Relaxed structures from a DFT study of interstitial P in BaTiO3 (P4mm)

They can include metastable forms and reference structures, such as a clean host or a free molecule. Learned potentials proposed many of the starting structures, and made any amorphous part.

A periodic cell (Ba12O36PTi12, charge -1), relaxed in r2SCAN:
61
Lattice="-3.972 -7.944 -4.1134 3.972 -7.944 4.1134 -7.944 3.972 4.1134" pbc="T T T"
Ti -5.921 -6.011 -2.18
O -5.965 -7.916 -2.002
O -7.931 -5.968 -2.031
O -3.98 -5.953 -1.955
O -1.98 -8.037 -1.875
Ti -1.973 -5.872 -1.859
O -1.981 -3.822 -1.449
Ba -0.18 -11.886 -0.117
O -1.953 -9.955 0.047
Ba -3.977 -7.961 -0.04
Ba -7.776 -4.111 -0.017
Ba -4.034 -3.953 0.045
Ba -0.156 -0.13 -0.035
O -1.963 -13.932 0.076
O -5.914 -6.02 0.131
O -1.996 -6.018 0.123
O -9.912 -5.909 0.069
O -5.997 -2.014 0.128
O -2.071 -1.892 0.157
Ti -5.959 -9.912 1.789
Ti -2.029 -9.967 1.917
O -3.903 -9.932 1.867
Ti 1.932 -10.016 2.017
O -5.965 -8.022 2.041
Ti -5.931 -5.997 1.992
Ti -1.94 -5.984 1.991
Ti -9.931 -5.886 1.979
O 1.954 -4.032 2.046
Ti -5.985 -1.954 2.016
Ti -2.02 -2.039 1.998
O -1.977 -11.927 2.088
O -0.001 -9.953 2.084
O -1.951 -7.965 2.086
O 1.964 -7.948 2.082
O -7.933 -6.012 2.069
O -3.974 -6.001 2.115
O -0.047 -5.977 2.084
O -5.973 -4.051 2.124
O -2.005 -3.995 2.063
O -4.019 -2.013 2.113
O -0.011 -2.006 2.062
O -5.954 -0.027 2.096
O -7.959 -1.996 2.18
P -5.939 -10.172 4.034
Ba -3.792 -7.896 4.045
O -1.996 -2.018 4.008
Ba -3.987 0.015 4.044
Ba -0.009 -7.959 4.094
Ba -7.915 -4.026 4.114
Ba -4.01 -4.031 4.071
Ba 0.027 -4.005 4.054
O -6.018 -2.013 4.142
O -1.952 -5.942 4.189
Ba -7.879 0.033 4.154
O -5.96 -6.051 4.25
O -5.958 -8.762 4.794
Ti -5.917 -2.018 6.018
O -4.039 -2.006 5.972
Ti -1.98 -5.895 6.09
O -1.978 -3.991 6.122
O -3.936 -5.972 6.204

A periodic cell (Ba12O36PTi12, charge +1), relaxed in r2SCAN:
61
Lattice="-3.972 -7.944 -4.1134 3.972 -7.944 4.1134 -7.944 3.972 4.1134" pbc="T T T"
O -3.645 -5.896 -2.381
Ti -6.108 -5.909 -2.194
O -3.974 -9.867 -2.054
O -5.918 -7.872 -2.012
O -7.938 -5.947 -2.042
O -1.918 -7.985 -1.896
O -1.919 -3.863 -1.719
Ti -1.675 -6.202 -1.554
Ba -0.374 -11.62 -0.188
O -5.985 -9.895 0.017
Ba -4.035 -7.936 0.015
O -9.963 -5.864 0.012
Ba -7.893 -3.971 -0.025
Ba -3.992 -3.948 -0.011
Ba 0.017 -3.919 0.043
O -2.023 -13.846 0.07
Ba 0.082 -8.032 0.122
O -5.898 -5.94 0.065
O -5.984 -1.982 0.133
O -2.103 -9.81 0.174
O -2.072 -5.925 0.247
O -2.04 -1.943 0.154
Ti -6.065 -9.839 1.885
Ti -10.007 -5.924 1.852
Ti -5.976 -5.903 1.948
Ti 1.892 -10.037 1.999
Ti -2.106 -9.853 2.023
O -5.977 -7.962 2.048
O -7.952 -5.919 1.999
O 1.91 -3.879 2
Ti -2.023 -1.959 1.997
Ti -5.901 -1.913 1.99
O -1.981 -11.926 2.106
O -4.004 -9.906 2.111
O -0.017 -9.923 2.122
O 1.957 -7.891 2.093
O -0.016 -5.927 2.109
O -5.935 -4.01 2.115
O -1.992 -3.943 2.146
O -3.97 -1.969 2.117
O -5.958 -0.026 2.105
O -1.994 -7.94 2.171
O -3.99 -5.975 2.158
Ti -2.023 -5.917 2.155
O -7.84 -2.05 2.242
O -6.061 -10.523 3.775
Ba 3.785 -7.999 4.041
Ba -3.961 -7.889 4.124
Ba -0.022 -7.931 4.094
Ba -4.036 -3.966 4.094
Ba -0.048 -3.917 4.08
Ba -3.999 0.044 4.065
O -6.014 -6.021 4.237
O -2.002 -6.003 4.151
O -5.968 -1.976 4.212
P -6.42 -9.354 4.786
O -1.991 -4.043 5.963
Ti -2.088 -5.856 6.076
Ti -6.002 -2.013 6.06
O -3.961 -5.938 6.185
O -4.015 -1.925 6.152

A periodic cell (Ba12O36PTi12, charge +3), relaxed in r2SCAN:
61
Lattice="-3.972 -7.944 -4.1134 3.972 -7.944 4.1134 -7.944 3.972 4.1134" pbc="T T T"
Ti -6.094 -5.925 -2.188
O -3.971 -9.873 -2.103
O -5.928 -7.899 -2.067
O -3.749 -5.987 -1.974
O -2.003 -4.233 -1.991
O -1.911 -8.081 -1.922
Ti -1.624 -6.34 -1.614
Ba -7.954 -3.952 -0.08
Ba -4.038 -7.961 0.017
O -5.886 -5.934 0.015
Ba -3.98 -3.967 0.031
O -1.984 -2.01 0.05
O -1.958 -13.819 0.085
O -5.977 -9.899 0.071
Ba 0.101 -8.035 0.127
O -5.965 -1.988 0.125
O -2.168 -9.789 0.237
O -1.889 -6.072 0.154
P 0.958 -12.941 1.122
Ti -10.093 -5.959 1.746
O -7.883 -5.838 1.826
Ti -6.044 -9.867 1.883
Ti -5.994 -5.915 1.857
Ti -2.01 -1.996 1.901
Ti -2.093 -9.942 2.045
Ti -5.866 -1.98 1.958
O -3.967 -13.87 2.051
O -1.966 -11.898 2.107
O 0.029 -9.961 2.109
O -7.956 -9.864 2.115
O 1.998 -7.973 2.085
O -5.981 -7.925 2.088
O -3.91 -5.962 2.076
O 0.043 -5.977 2.122
O -5.876 -3.978 2.093
O -1.953 -3.929 2.082
O -3.941 -1.965 2.072
O -5.959 0.007 2.086
O -4.033 -9.912 2.183
O -1.966 -7.918 2.207
Ti -2.029 -6.018 2.161
O -7.827 -2.1 2.216
Ba -8.391 -7.445 3.647
Ba -3.971 0.021 3.995
Ba -4.007 -7.938 4.092
Ba -0.008 -7.929 4.104
Ba -3.986 -3.965 4.067
Ba -0.067 -3.941 4.092
Ba -7.974 -0.013 4.08
O -6.028 2.05 4.07
O -2.004 -5.933 4.162
O -5.932 -2.018 4.208
O -5.983 -6.008 4.252
O -5.969 -9.958 4.504
Ti -6.004 -1.946 6.037
O -6.102 0.034 5.983
Ti -6.028 -5.873 6.089
Ti -2.103 -5.927 6.071
O -3.986 -6.011 6.184
O -2.039 -3.96 6.19
Ba -4.055 -3.925 8.138

A periodic cell (Ba12O36PTi12, charge +5), relaxed in r2SCAN:
61
Lattice="-3.972 -7.944 -4.1134 3.972 -7.944 4.1134 -7.944 3.972 4.1134" pbc="T T T"
Ti -6.089 -5.84 -2.163
O -3.964 -9.548 -1.983
O -5.576 -7.947 -1.974
P -3.967 -7.943 -1.986
O -2.359 -7.945 -1.965
O -3.966 -6.337 -1.967
O -2.061 -4.009 -2.025
Ba -7.963 -3.966 -0.057
Ba -3.975 -11.886 0.003
Ba -0.02 -7.94 -0.019
Ba -3.975 -4.003 -0.006
O -1.956 -13.931 0.146
O -5.912 -9.888 0.091
O -2.002 -9.914 0.149
O -5.938 -5.975 0.138
O -1.996 -5.971 0.143
O -9.956 -5.932 0.131
O -5.939 -2.007 0.119
O -1.953 -1.96 0.138
Ba -3.956 -7.925 0.594
Ti -5.972 -9.941 1.931
Ti -9.799 -6.084 1.937
Ti -2.103 -2.111 1.948
Ti -5.958 -1.982 1.933
Ti -9.808 -1.86 1.948
Ti -1.938 -9.933 1.987
Ti -1.901 -5.959 1.992
Ti -5.938 -5.89 1.987
O -1.917 -11.957 2.117
O 0.009 -9.955 2.106
O -7.983 -5.89 2.098
O 0.016 -5.936 2.091
O -5.951 -3.952 2.11
O -1.897 -3.929 2.105
O 1.924 -3.938 2.084
O -7.975 -2.038 2.086
O -3.935 -1.936 2.091
O -5.962 -0.012 2.079
O -3.94 1.918 2.093
O -3.954 -9.958 2.159
O -5.983 -7.946 2.156
O -1.934 -7.941 2.168
O -3.967 -5.915 2.163
Ba -7.949 -7.972 4.041
Ba -3.979 -3.98 4.04
Ba -7.943 0.024 4.043
Ba 0.013 -7.95 4.05
Ba -3.968 -7.936 4.118
Ba -3.947 -0.009 4.098
O -6.007 -5.97 4.19
O -1.947 -5.96 4.185
O -5.98 -1.956 4.178
O -6.008 -9.979 4.262
Ti -2.018 -6.009 5.997
Ti -6.022 -5.948 5.992
Ti -5.991 -1.997 5.983
O -3.981 -6.001 6.121
O -6 -3.973 6.114
O -1.967 -3.991 6.149
O -3.992 -1.968 6.136
Ba -3.992 -3.991 7.714

A periodic cell (Ba12O36PTi12, atomic moments summing to 0.6 μB), relaxed in r2SCAN:
61
Lattice="-3.972 -7.944 -4.1134 3.972 -7.944 4.1134 -7.944 3.972 4.1134" pbc="T T T"
Ti -5.929 -6.016 -2.184
O -5.96 -7.918 -2.014
O -7.921 -5.969 -2.035
O -3.955 -5.963 -1.98
O -1.978 -8.039 -1.85
Ti -1.973 -5.886 -1.824
O -1.977 -3.837 -1.518
Ba -0.181 -11.849 -0.099
Ba -3.966 -7.949 -0.041
Ba -7.757 -4.133 -0.012
Ba -4.031 -3.963 0.036
Ba -0.166 -0.145 -0.039
O -1.959 -13.928 0.075
O -1.999 -9.949 0.1
O -5.919 -6.014 0.129
O -1.987 -6.003 0.129
O -9.912 -5.888 0.068
O -5.996 -2.01 0.117
O -2.055 -1.909 0.139
Ti -5.973 -9.88 1.721
Ti -2.029 -9.963 1.95
Ti 1.925 -10.011 2.007
O -3.965 -9.936 1.975
O -5.964 -8.017 2.021
Ti -5.934 -5.988 1.991
Ti -1.936 -5.983 2.02
Ti -9.939 -5.882 1.963
Ti -5.976 -1.955 1.992
Ti -2.022 -2.047 1.977
O -1.979 -11.922 2.09
O -0.011 -9.945 2.091
O -1.967 -7.954 2.1
O 1.974 -7.946 2.088
O -7.94 -6.005 2.08
O -3.975 -5.991 2.114
O -0.026 -5.976 2.085
O -5.976 -4.041 2.122
O -2.002 -3.991 2.064
O 1.968 -4.027 2.061
O -4.01 -2.011 2.103
O -0.009 -2.007 2.059
O -5.953 -0.036 2.089
O -7.972 -1.999 2.158
P -5.947 -10.246 4.039
O -1.994 -2.007 3.998
Ba -4.01 0.027 4.043
Ba -0.012 -7.956 4.09
Ba -3.798 -7.863 4.065
Ba -7.914 -4.025 4.119
Ba -4.022 -4.022 4.075
Ba 0.023 -4.004 4.051
Ba -7.872 0.028 4.147
O -5.962 -6.06 4.248
O -1.947 -5.944 4.172
O -5.988 -2.012 4.167
O -5.964 -8.854 4.73
Ti -5.928 -2.009 6.029
Ti -1.988 -5.876 6.084
O -1.973 -3.997 6.086
O -3.985 -2.007 6.056
O -3.928 -5.969 6.197

A periodic cell (Ba12O36PTi12, charge +2, atomic moments summing to 0.8 μB), relaxed in r2SCAN:
61
Lattice="-3.972 -7.944 -4.1134 3.972 -7.944 4.1134 -7.944 3.972 4.1134" pbc="T T T"
O -3.6 -5.853 -2.409
Ti -6.141 -5.918 -2.19
O -3.976 -9.863 -2.058
O -5.916 -7.871 -2.021
O -7.954 -5.95 -2.045
O -1.942 -7.97 -1.897
O -1.922 -3.907 -1.746
Ti -1.695 -6.196 -1.55
Ba -0.424 -11.593 -0.203
O -5.986 -9.895 0.019
Ba -4.033 -7.937 0.019
O -9.967 -5.858 0.009
Ba -7.88 -3.984 -0.027
Ba -3.998 -3.955 0.001
O -2.017 -13.849 0.076
Ba 0.081 -8.043 0.121
O -5.905 -5.95 0.069
Ba 0.018 -3.931 0.051
O -5.979 -1.99 0.132
O -2.031 -1.957 0.136
O -2.107 -9.798 0.181
O -2.016 -5.976 0.216
Ti -10.017 -5.925 1.848
Ti -6.054 -9.854 1.863
Ti -5.981 -5.91 1.942
Ti 1.891 -10.033 1.991
Ti -2.101 -9.86 2.032
O -7.96 -5.911 1.995
O 1.908 -3.871 1.993
Ti -2.015 -1.959 1.975
Ti -5.897 -1.917 1.988
O -1.974 -11.938 2.107
O -7.979 -9.882 2.069
O -3.997 -9.915 2.109
O -0.004 -9.939 2.125
O -5.981 -7.983 2.073
O 1.967 -7.903 2.095
O -3.974 -5.972 2.133
O -0.016 -5.938 2.118
O -5.944 -4.02 2.12
O -1.995 -3.956 2.127
O -3.971 -1.969 2.106
O -5.966 -0.028 2.099
O -1.991 -7.942 2.18
Ti -2.015 -5.92 2.188
O -7.875 -2.043 2.191
O -6.003 -10.418 3.874
Ba 3.806 -7.995 4.036
Ba -3.932 -7.885 4.104
Ba -0.017 -7.941 4.089
O -2.001 -5.975 4.149
Ba -4.045 -3.963 4.091
Ba -0.053 -3.912 4.079
Ba -4.005 0.039 4.068
O -6.006 -6.05 4.246
O -5.975 -1.979 4.212
P -6.468 -9.251 4.78
O -2.009 -4.024 6.026
Ti -2.097 -5.855 6.102
Ti -6.01 -2.03 6.057
O -3.958 -5.948 6.185

A periodic cell (Ba12O36PTi12, charge +4, atomic moments summing to 0.7 μB), relaxed in r2SCAN:
61
Lattice="-3.972 -7.944 -4.1134 3.972 -7.944 4.1134 -7.944 3.972 4.1134" pbc="T T T"
Ti -6.062 -5.866 -2.159
P -3.966 -7.938 -2.149
O -2.071 -4.018 -2.024
O -3.964 -9.568 -1.893
O -5.6 -7.939 -1.891
O -2.333 -7.942 -1.88
O -3.966 -6.311 -1.868
Ba -7.97 -3.978 -0.05
Ba -3.957 -11.875 -0.003
Ba -7.912 -7.938 -0.02
Ba -0.039 -7.939 -0.025
Ba -3.97 -4.011 -0.004
O -5.921 -9.897 0.109
O -9.96 -5.925 0.129
O -5.938 -2.012 0.125
O -1.942 -1.96 0.139
O -1.949 -13.93 0.151
O -1.98 -9.938 0.183
O -5.96 -5.954 0.167
O -1.974 -5.944 0.172
Ba -3.945 -7.918 0.541
Ti -5.957 -9.918 1.928
Ti -9.833 -6.058 1.935
Ti -5.961 -1.981 1.944
Ti -1.944 -9.942 2.006
Ti -1.894 -5.959 2.006
Ti -5.941 -5.893 1.996
Ti -2.077 -2.082 1.953
Ti -9.838 -1.888 1.951
O -1.917 -11.968 2.134
O 0.017 -9.972 2.123
O -8.002 -5.889 2.106
O 0.02 -5.924 2.102
O -5.957 -3.945 2.127
O -1.893 -3.916 2.12
O 1.909 -3.929 2.081
O -7.987 -2.037 2.084
O -3.93 -1.936 2.094
O -5.95 -0.014 2.075
O -3.931 1.908 2.089
O -3.957 -9.964 2.166
O -5.985 -7.954 2.158
O -1.921 -7.944 2.175
O -3.974 -5.905 2.172
Ba -7.963 -7.982 4.042
Ba -3.974 -3.97 4.042
Ba -7.946 0.037 4.04
Ba 0.043 -7.956 4.054
Ba -3.969 -7.948 4.1
O -6.025 -5.988 4.175
O -1.93 -5.967 4.17
O -5.994 -1.939 4.157
O -6.017 -9.989 4.265
Ti -6.037 -5.97 5.974
Ti -1.995 -6.011 5.982
Ti -5.998 -1.977 5.962
O -3.975 -6.05 6.078
O -6.043 -3.974 6.072
O -1.923 -4.003 6.119
O -4.011 -1.924 6.104
Ba -3.996 -3.997 7.566

A periodic cell (Ba12O36PTi12, charge +5), relaxed in r2SCAN:
61
Lattice="-3.972 -7.944 -4.1134 3.972 -7.944 4.1134 -7.944 3.972 4.1134" pbc="T T T"
Ti -6.106 -5.878 -2.27
Ti -2.215 -5.98 -2.198
O -4.036 -9.849 -1.983
O -4.036 -5.992 -2.032
O -7.971 -5.949 -2.004
O -2.043 -11.927 -1.944
O -6.069 -7.923 -1.93
Ba -8.309 -3.969 -0.239
Ba -3.64 -3.976 -0.215
Ba -0.029 -11.894 0.009
O -2.043 -9.894 0.026
Ba -3.97 -7.893 0.02
Ba -0.104 -7.9 0.106
Ba -7.852 -7.711 0.138
O -1.989 -5.975 0.143
Ba -0.076 -3.827 0.142
O -9.969 -5.942 0.167
O -2.051 -1.914 0.166
O -5.977 -5.226 0.441
Ti -5.981 -3.49 1.13
O -2.035 -11.998 1.9
Ti -6.004 -9.861 1.905
Ti -2.042 -9.895 1.916
O 0.04 -9.976 2.026
O -4.08 -9.943 2.013
Ti -1.975 -5.903 1.996
O -7.23 -2.112 2.041
O -4.681 -2.135 2.014
Ti -1.851 -1.873 2.048
O -8.017 -9.896 2.101
O -2.023 -8.01 2.117
O -5.979 -7.938 2.053
O -0.035 -5.951 2.108
Ti -9.822 -5.869 2.055
O -9.846 -3.905 2.096
O -2.081 -3.94 2.109
O -7.985 -5.982 2.17
O -3.98 -6.017 2.168
Ti 1.977 -5.829 2.182
O -9.801 -0.152 2.16
Ti -5.834 -6.06 2.327
O -5.928 0.001 2.279
P -5.945 -1.47 2.651
O -6 -4.203 2.775
O -2.021 -10.229 3.845
Ba -0.083 -7.999 4.084
Ba 3.899 -7.947 4.074
O 1.911 -6.024 4.104
Ba -0.074 -3.923 4.077
O -6.004 -9.916 4.197
Ba -3.923 -8.063 4.168
Ba -3.936 -3.938 4.187
O -2.113 -1.931 4.16
O -5.929 -1.705 4.153
O -5.891 -6.182 4.253
O -2.021 -5.999 4.258
Ti -5.986 -5.868 6.09
Ti -2.101 -5.869 6.069
O -5.972 -4.009 6.125
O -2.08 -3.973 6.169
O -3.969 -5.99 6.255

A periodic cell (Ba12O36PTi12, charge +3), relaxed in r2SCAN:
61
Lattice="-3.972 -7.944 -4.1134 3.972 -7.944 4.1134 -7.944 3.972 4.1134" pbc="T T T"
Ti -6.065 -5.866 -2.112
O -5.959 -8.016 -1.955
O -2.02 -7.881 -2.021
Ti -2.139 -5.976 -1.973
O -2.009 -3.912 -1.961
O -7.958 -5.965 -1.946
O -3.997 -5.939 -1.935
Ba -4.049 -7.988 -0.007
Ba -0.068 -7.973 -0.035
O -2.055 -5.988 0.047
O -9.919 -5.913 0.047
Ba -4.019 -3.949 0.005
O -2.028 -1.943 0.03
Ba -0.175 -11.778 0.108
O -5.949 -1.963 0.142
Ba -0.08 0.015 0.061
O -2 -13.912 0.173
O -2.128 -9.931 0.226
O -5.986 -5.948 0.177
Ba -7.919 -3.981 0.211
O -5.699 -10.189 0.555
P -4.758 -11.119 1.53
Ti -2.035 -1.956 1.828
O -9.822 -7.881 1.94
O 0 -6.119 1.922
Ti -9.96 -5.97 1.859
Ti -2.112 -5.979 1.916
Ti -6.018 -5.868 2.009
O -2.003 -4.019 2.014
Ti -6.003 -2.002 1.994
O 0.008 -1.983 2.018
Ti -1.917 -9.884 2.051
O -0.054 -9.878 2.105
O -3.979 -5.965 2.116
O -7.961 -5.891 2.141
O -5.934 -3.947 2.141
O -7.911 -1.958 2.112
O -3.915 -1.996 2.144
O -5.939 0.039 2.111
O -2.01 -11.911 2.193
O -8.056 -9.863 2.154
O -2.084 -7.951 2.152
O -6.053 -7.841 2.186
O -5.946 -11.744 2.399
O -4.157 -9.931 2.418
Ti -6.326 -9.579 2.484
Ba 0.165 -4.176 3.453
Ba -7.968 -0.008 4.022
Ba -0.023 -7.911 4.09
Ba -3.924 -3.981 4.087
O -5.922 -2.015 4.136
Ba -3.97 0.005 4.08
Ba -3.971 -7.892 4.19
O -5.964 -5.937 4.234
O -6.128 -9.771 4.295
O -1.954 -5.884 4.27
Ti -6.019 -2.13 5.935
Ti -1.963 -6.053 6.113
Ti -5.912 -5.988 6.07
O -3.955 -5.912 6.224
O -5.921 -3.959 6.184

A periodic cell (Ba12O36PTi12, charge +1), relaxed in r2SCAN:
61
Lattice="-3.972 -7.944 -4.1134 3.972 -7.944 4.1134 -7.944 3.972 4.1134" pbc="T T T"
Ti -5.819 -5.893 -2.155
O -3.997 -9.849 -2.025
O -6.05 -7.904 -1.994
O -1.975 -7.913 -2
O -4.002 -5.959 -2.015
O -2.005 -3.969 -1.976
Ba -3.618 -11.655 -0.163
Ba -7.928 -3.926 -0.051
Ba -0.024 -15.824 0.038
O -1.857 -9.854 0.029
Ba -7.898 -7.987 0.038
Ba -3.975 -7.917 -0.023
O -1.977 -5.954 0.032
O -6.022 -5.933 0.037
Ba -3.963 -3.948 -0.031
O -1.964 -13.879 0.1
O -5.941 -9.957 0.101
Ba -0.075 -4.038 0.128
O -5.942 -1.942 0.063
O -9.856 -5.898 0.223
O -2.004 -1.993 0.168
O -1.973 -7.995 1.935
Ti -5.915 -5.979 1.908
Ti -1.973 -5.899 1.9
Ti -5.913 -2.042 1.946
Ti -5.964 -9.975 1.978
Ti -1.979 -9.817 2.02
O -3.985 -5.933 2.026
Ti -9.837 -1.924 1.983
Ti -1.944 -1.941 2.009
O -2.001 -11.943 2.086
O -7.936 -9.879 2.088
O -3.919 -9.896 2.073
O 0.005 -9.941 2.121
O 2.004 -7.951 2.122
O -9.86 -7.929 2.055
O -5.949 -7.869 2.087
O -7.909 -5.903 2.108
O 0.03 -5.933 2.062
Ti -9.788 -5.826 2.113
O -5.956 -3.95 2.078
O -1.996 -4.004 2.091
O -7.951 -1.991 2.081
O -4.01 -1.986 2.115
O -6.034 -0.1 2.23
O -6.004 -11.744 2.39
Ti -6.266 1.679 2.559
O -1.939 -6.441 3.81
Ba 0.101 -7.985 4.09
Ba -7.882 -7.918 4.085
Ba -4.025 -7.948 4.079
Ba -7.897 -3.927 4.11
Ba -4.066 -3.914 4.085
O -5.935 -5.942 4.242
O -5.939 -2 4.229
O -5.952 -9.844 4.254
P -1.621 -5.27 4.849
O -0.401 -5.843 5.857
Ti -6.017 -5.931 6.087
Ti -5.936 -1.942 6.083
O -4.086 -6.015 6.375

A periodic cell (Ba12O36PTi12, charge +1), relaxed in r2SCAN:
61
Lattice="-3.972 -7.944 -4.1134 3.972 -7.944 4.1134 -7.944 3.972 4.1134" pbc="T T T"
O -4.004 -9.931 -1.962
O -2.014 -7.9 -1.999
O -7.918 -6.003 -1.955
Ti -5.962 -5.971 -2.009
O -4.002 -5.961 -1.992
O -2.021 -3.93 -2.023
O -5.997 -7.979 -1.946
O -1.997 -11.809 -1.687
Ba 0.023 -11.898 0.031
Ba -0.088 -8.002 -0.013
Ba -3.959 -7.938 0.032
O -5.911 -5.967 0.038
Ba -8.01 -4.021 -0.038
Ba -3.956 -3.962 0.005
Ba -0.106 -3.918 -0.01
Ba 0.014 -0.092 0.045
O -1.97 -13.945 0.111
Ba -3.965 -11.949 0.068
O -5.953 -9.964 0.145
O -1.998 -9.863 0.118
Ba -7.792 -7.825 0.088
O -1.967 -5.949 0.111
O -9.922 -6.05 0.157
O -2.102 -2.005 0.286
Ti -6.278 -1.826 1.656
O -6.047 -4.026 1.849
Ti -10.026 -2.035 1.935
Ti -2.016 -9.956 1.99
Ti -5.961 -9.898 2.023
O 0.034 -9.908 2.046
Ti -1.9 -5.997 1.955
Ti -5.903 -5.827 1.988
O -8.068 -1.941 1.969
O -1.992 -11.944 2.069
O -3.977 -9.951 2.123
O -5.96 -7.998 2.113
O -2.002 -7.92 2.099
Ti -9.865 -6.057 2.066
O -7.944 -5.96 2.13
O 0.015 -5.997 2.132
O -3.986 -5.945 2.101
Ti -1.855 -2.015 2.116
O -6.029 -0.039 2.052
O -5.934 -11.99 2.175
O -7.941 -9.982 2.173
O 1.996 -7.967 2.232
O -1.981 -3.993 2.168
Ti 2.055 -6.05 2.297
O -4.348 -2.085 2.615
P -5.583 -2.446 3.679
O -1.902 -9.955 3.966
Ba -4.044 -7.883 4.016
Ba 0.018 -7.973 4.136
O -6.021 -9.941 4.196
O -5.921 -5.885 4.181
Ba -3.642 -4.245 4.248
O -1.888 -6.072 4.314
O -5.909 -1.24 4.628
Ti -5.995 -5.968 6.046
Ti -1.965 -6.008 6.185
O -3.97 -5.997 6.274

A periodic cell (Ba26O78PTi26, charge -1), relaxed in r2SCAN:
131
Lattice="11.9159 3.972 0 0 11.9159 -4.1134 3.972 0 12.3402" pbc="T T T"
Ti 9.91 9.946 -2.173
Ti 5.969 9.913 -2.118
Ti 1.985 10.01 -2.108
Ti 9.907 13.881 -2.108
O 1.993 7.885 -1.989
O 5.971 7.931 -2.001
O 3.998 9.903 -1.996
O 7.953 9.933 -1.995
O 11.91 9.918 -2.02
O 5.961 11.904 -1.992
O 9.923 11.906 -1.989
O 7.944 13.898 -1.974
O 11.908 13.876 -1.995
O 1.993 11.836 -1.833
P 1.982 1.771 -0.066
Ba 4.152 4.044 -0.094
Ba 11.753 8.013 -0.102
Ba 7.948 3.97 -0.029
Ba 3.967 7.916 -0.015
Ba 7.953 7.926 -0.027
Ba 3.996 11.898 0.018
Ba 7.939 11.915 -0.012
Ba 11.938 11.891 -0.014
O 5.944 1.989 0.145
O 9.955 5.949 0.116
O 6.003 5.981 0.124
O 2.002 9.879 0.123
O 5.976 9.9 0.103
O 9.909 9.95 0.113
O 9.941 13.891 0.098
O 2 5.902 0.175
O 1.993 3.171 0.707
Ti 5.94 1.998 2.009
Ti 1.992 5.915 2.027
Ti 5.97 5.973 1.98
Ti 9.953 5.957 1.976
Ti 1.987 9.884 1.964
Ti 5.965 9.918 1.957
Ti 9.931 9.929 1.963
Ti 9.937 13.886 1.962
O 5.984 3.981 2.115
O 9.934 3.972 2.118
O 4.022 5.978 2.122
O 7.967 5.965 2.121
O 2.002 7.966 2.139
O 5.987 7.951 2.118
O 9.926 7.959 2.101
O 3.997 9.922 2.104
O 7.953 9.931 2.111
O 11.904 9.946 2.116
O 5.972 11.898 2.071
O 9.934 11.92 2.103
O 7.97 13.903 2.073
O 11.931 13.898 2.083
O 3.973 2.009 2.208
O 11.912 5.98 2.201
Ti 1.994 2.09 2.292
O 2.004 4.172 2.686
Ba 7.951 3.981 4.096
Ba 11.907 3.954 4.125
Ba 3.994 7.962 4.105
Ba 7.947 7.954 4.097
Ba 3.972 11.892 4.057
Ba 7.956 11.903 4.059
Ba 11.918 11.914 4.083
O 10.002 13.893 4.142
O 5.973 1.99 4.21
Ba 4.049 4.02 4.186
O 5.984 5.99 4.237
O 9.917 5.969 4.234
Ba 11.866 7.979 4.171
O 5.972 9.928 4.23
O 9.927 9.937 4.229
O 13.908 13.891 4.218
O 1.979 1.956 4.261
O 13.918 10.095 4.312
Ti 9.905 13.9 5.997
Ti 5.98 1.987 6.101
Ti 5.977 5.998 6.091
Ti 9.934 5.962 6.076
Ti 13.912 5.95 6.15
Ti 9.935 9.933 6.073
Ti 5.956 9.976 6.084
Ti 13.907 9.967 6.104
O 5.965 11.922 6.144
Ti 13.869 13.88 6.056
O 3.961 1.993 6.198
O 5.984 3.994 6.213
O 9.934 3.978 6.209
O 13.908 3.972 6.226
O 3.996 5.991 6.249
O 7.954 5.979 6.233
O 11.903 5.969 6.207
O 5.976 7.961 6.24
O 9.925 7.961 6.232
O 13.906 7.969 6.218
O 3.983 9.936 6.223
O 7.963 9.941 6.232
O 11.914 9.95 6.237
O 9.955 11.919 6.208
O 11.943 13.902 6.204
O 13.912 11.959 6.286
O 5.968 1.963 8.112
Ba 3.972 4.004 8.168
Ba 7.967 3.993 8.161
Ba 11.921 3.961 8.18
O 13.84 5.956 8.239
Ba 3.992 7.969 8.223
Ba 7.939 7.965 8.217
Ba 11.915 7.959 8.192
Ba 8.1 11.808 8.221
Ba 11.905 11.943 8.209
Ba 15.737 15.759 8.21
O 5.972 5.968 8.33
O 9.937 5.976 8.31
O 13.895 9.961 8.331
O 9.972 9.9 8.364
O 5.966 9.976 8.362
O 13.857 13.88 8.377
Ti 5.961 2.026 10.014
O 3.886 2.004 10.085
O 8.035 2.006 10.1
Ti 13.932 5.945 10.115
Ti 9.974 5.971 10.148
O 5.961 3.927 10.242
Ti 5.972 5.987 10.177
O 9.983 3.971 10.281
O 13.883 3.983 10.308
O 7.957 5.942 10.319
O 11.9 5.96 10.303
O 13.856 7.948 10.278
